Computed properties of Nb3WS5Te3 (Cm)

This crystal was modelled from W4S5Te3 (Cm; itself made from WS2 by substitution) by replacing 75% of the W by Nb in an ordered pattern.

The DFT code relaxed the cell in PBE+D3(BJ), with the DFT code's soft PAW datasets, plane waves to 420 eV, Gaussian smearing of 0.1 eV.

Computing times, on virtual CPUs of a shared Intel Xeon (Granite Rapids) server
Method | k-points | One run
PBE+D3(BJ) | 9×6×9 | 3.7 min on 4 CPUs
r2SCAN+D3(BJ) | 9×6×9 | 9.3 min on 6 CPUs
One run is the wall time to compute the 12-atom cell from scratch, at fixed geometry with those k-points, plus any analysis of its bands, orbitals and charges, which differs between methods.

The density of states is a broadened average over interpolated bands, and can be 20% or more from the value at the Fermi level itself. The orbitals' densities at the program's own Fermi level add up to more than the PBE+D3(BJ) density of states. Two such values in three are over 10% too low, and some by half. The formation energy's elemental references include the S8 molecule.

data_Nb3WS5Te3
_symmetry_space_group_name_H-M 'Cm'
_symmetry_Int_Tables_number 8
_cell_length_a 26.092
_cell_length_b 3.323
_cell_length_c 5.832
_cell_angle_alpha 90
_cell_angle_beta 97.95
_cell_angle_gamma 90
loop_
_atom_site_label
_atom_site_fract_x
_atom_site_fract_y
_atom_site_fract_z
S1 0.4346 0 0.1244
S2 0.0642 0 0.3835
S3 0.6786 0 0.945
S4 0.5618 0 0.8706
S5 0.8198 0 0.5502
Te1 0.1986 0 0.4688
Te2 0.2956 0 0.0296
Te3 0.9537 0 0.6285
Nb1 0.3757 0 0.761
W1 0.121 0 0.7498
Nb2 0.8758 0 0.2455
Nb3 0.6207 0 0.2429

Property | PBE+D3(BJ)
Formation energy (eV/atom) | −0.826
Volume per atom (Å³) | 20.87
Density of states within 0.4 eV of E_F (states/eV per atom) | 0.58

It has no band gap in PBE+D3(BJ).

Its PBE+D3(BJ) energy of mixing from W4S5Te3 and Nb4S5Te3 in the Cm structure is +6 meV/atom.